Relaxed structures: ZnP2O6

A uniaxial stress strained ZnP2O6 along [010]. Positive strain is tensile. The atoms and the rest of the lattice relaxed, so that the only stress is the imposed one.

ZnP2O6 (Cc), -1% uniaxial strain along [010], relaxed in PBEsol (VASP):
{"group": "Cc", "cell": {"a": 7.695, "b": 7.588, "c": 16.48, "beta": 91.92}, "sites": [["O", "4a", 0.0028, 0.0352, 0.4992], ["O", "4a", 0.1038, 0.2696, 0.8874], ["O", "4a", 0.1355, 0.0029, 0.1726], ["O", "4a", 0.2227, 0.2885, 0.4755], ["O", "4a", 0.2361, 0.1433, 0.3088], ["O", "4a", 0.2367, 0.4621, 0.6406], ["O", "4a", 0.3044, 0.1757, 0.7739], ["O", "4a", 0.3405, 0.4699, 0.8312], ["O", "4a", 0.4182, 0.1963, 0.9157], ["O", "4a", 0.4549, 0.0672, 0.206], ["O", "4a", 0.4689, 0.171, 0.0656], ["O", "4a", 0.4805, 0.1539, 0.5898], ["P", "4a", 0.0399, 0.2282, 0.4882], ["P", "4a", 0.0468, 0.4832, 0.6234], ["P", "4a", 0.2674, 0.0194, 0.2405], ["P", "4a", 0.2801, 0.2901, 0.8535], ["Zn", "4a", 0.3665, 0.3039, 0.3813], ["Zn", "4a", 0.4578, 0.4034, 0.5981]]}

ZnP2O6 (Cc), -0.5% uniaxial strain along [010], relaxed in PBEsol (VASP):
{"group": "Cc", "cell": {"a": 7.688, "b": 7.626, "c": 16.469, "beta": 91.97}, "sites": [["O", "4a", 0.0023, 0.0374, 0.4997], ["O", "4a", 0.1029, 0.2658, 0.8877], ["O", "4a", 0.136, 0.003, 0.1723], ["O", "4a", 0.223, 0.2886, 0.4756], ["O", "4a", 0.2368, 0.1428, 0.3087], ["O", "4a", 0.2378, 0.4615, 0.6406], ["O", "4a", 0.3041, 0.1753, 0.7739], ["O", "4a", 0.3372, 0.4685, 0.8315], ["O", "4a", 0.4184, 0.1963, 0.9156], ["O", "4a", 0.4558, 0.0658, 0.2061], ["O", "4a", 0.4689, 0.1691, 0.0654], ["O", "4a", 0.4825, 0.1543, 0.5899], ["P", "4a", 0.0399, 0.2291, 0.4885], ["P", "4a", 0.0478, 0.4839, 0.6234], ["P", "4a", 0.2679, 0.019, 0.2404], ["P", "4a", 0.279, 0.2886, 0.8537], ["Zn", "4a", 0.3647, 0.3055, 0.3807], ["Zn", "4a", 0.4587, 0.4027, 0.5977]]}

ZnP2O6 (Cc), +0.5% uniaxial strain along [010], relaxed in PBEsol (VASP):
{"group": "Cc", "cell": {"a": 7.673, "b": 7.703, "c": 16.434, "beta": 92.07}, "sites": [["O", "4a", 0.0025, 0.0422, 0.5005], ["O", "4a", 0.1017, 0.2587, 0.8886], ["O", "4a", 0.1368, 0.005, 0.172], ["O", "4a", 0.2239, 0.2905, 0.4758], ["O", "4a", 0.2391, 0.1418, 0.3088], ["O", "4a", 0.2394, 0.4637, 0.6401], ["O", "4a", 0.3022, 0.1743, 0.7738], ["O", "4a", 0.3314, 0.4651, 0.8322], ["O", "4a", 0.4194, 0.1955, 0.9152], ["O", "4a", 0.4579, 0.0628, 0.2064], ["O", "4a", 0.4691, 0.1652, 0.0653], ["O", "4a", 0.4834, 0.1555, 0.5901], ["P", "4a", 0.0404, 0.2318, 0.4889], ["P", "4a", 0.0489, 0.4864, 0.6232], ["P", "4a", 0.2689, 0.0189, 0.2404], ["P", "4a", 0.2769, 0.2856, 0.854], ["Zn", "4a", 0.3622, 0.3093, 0.3795], ["Zn", "4a", 0.4593, 0.402, 0.5966]]}

ZnP2O6 (Cc), +1% uniaxial strain along [010], relaxed in PBEsol (VASP):
{"group": "Cc", "cell": {"a": 7.665, "b": 7.741, "c": 16.416, "beta": 92.11}, "sites": [["O", "4a", 0.003, 0.0447, 0.5009], ["O", "4a", 0.101, 0.2562, 0.889], ["O", "4a", 0.137, 0.0058, 0.172], ["O", "4a", 0.2243, 0.2917, 0.4759], ["O", "4a", 0.2401, 0.465, 0.6398], ["O", "4a", 0.2403, 0.141, 0.309], ["O", "4a", 0.3013, 0.1741, 0.7737], ["O", "4a", 0.3291, 0.4638, 0.8326], ["O", "4a", 0.4197, 0.1954, 0.915], ["O", "4a", 0.4588, 0.0612, 0.2065], ["O", "4a", 0.4691, 0.163, 0.0651], ["O", "4a", 0.4836, 0.1563, 0.5902], ["P", "4a", 0.0406, 0.2332, 0.4891], ["P", "4a", 0.0493, 0.4878, 0.6231], ["P", "4a", 0.2693, 0.0186, 0.2404], ["P", "4a", 0.2761, 0.2845, 0.8542], ["Zn", "4a", 0.3611, 0.3108, 0.3788], ["Zn", "4a", 0.4596, 0.4018, 0.596]]}

ZnP2O6 (Cc), +1% uniaxial strain along [010], other dimensions held, relaxed in PBEsol (VASP):
{"group": "Cc", "cell": {"a": 7.68, "b": 7.741, "c": 16.45, "beta": 92.04}, "sites": [["O", "4a", 0.0009, 0.0449, 0.5015], ["O", "4a", 0.1006, 0.2543, 0.8884], ["O", "4a", 0.1375, 0.0036, 0.1722], ["O", "4a", 0.2233, 0.2899, 0.4754], ["O", "4a", 0.2401, 0.463, 0.6398], ["O", "4a", 0.2407, 0.1411, 0.3084], ["O", "4a", 0.3031, 0.1742, 0.774], ["O", "4a", 0.3277, 0.4639, 0.8331], ["O", "4a", 0.4187, 0.1957, 0.9153], ["O", "4a", 0.4586, 0.0608, 0.206], ["O", "4a", 0.4691, 0.1616, 0.0647], ["O", "4a", 0.4866, 0.1574, 0.5903], ["P", "4a", 0.0397, 0.233, 0.489], ["P", "4a", 0.0501, 0.488, 0.6229], ["P", "4a", 0.27, 0.0178, 0.2403], ["P", "4a", 0.2757, 0.2842, 0.8543], ["Zn", "4a", 0.3603, 0.3101, 0.3788], ["Zn", "4a", 0.4608, 0.4027, 0.5969]]}
